Relaxed structures: SrN2

In SrN2, every N atom was replaced by C, O or P. Each began in the structure of SrN2, and the atoms and the lattice relaxed within its symmetry.

SrO2 (I4/mmm), unstable to distortion according to a learned potential, relaxed in PBE (VASP):
{"group": "I4/mmm", "cell": {"a": 3.572, "c": 6.825}, "sites": [["O", "4e", 0, 0, 0.3893], ["Sr", "2a", 0, 0, 0]]}

SrP2 (I4/mmm), unstable to distortion according to a learned potential, relaxed in PBE (VASP):
{"group": "I4/mmm", "cell": {"a": 4.333, "c": 8.13}, "sites": [["P", "4e", 0, 0, 0.3731], ["Sr", "2a", 0, 0, 0]]}

SrP2 (I4/mmm), unstable to distortion according to a learned potential, relaxed in r2SCAN (VASP):
{"group": "I4/mmm", "cell": {"a": 4.336, "c": 8.107}, "sites": [["P", "4e", 0, 0, 0.3741], ["Sr", "2a", 0, 0, 0]]}

SrO2 (I4/mmm), held on the lattice of SrN2, relaxed in PBE (VASP):
{"group": "I4/mmm", "cell": {"a": 3.85, "c": 6.302}, "sites": [["O", "4e", 0, 0, 0.3821], ["Sr", "2a", 0, 0, 0]]}

SrO2 (I4/mmm), held on the lattice of SrN2, relaxed in r2SCAN (VASP):
{"group": "I4/mmm", "cell": {"a": 3.81, "c": 6.289}, "sites": [["O", "4e", 0, 0, 0.3824], ["Sr", "2a", 0, 0, 0]]}
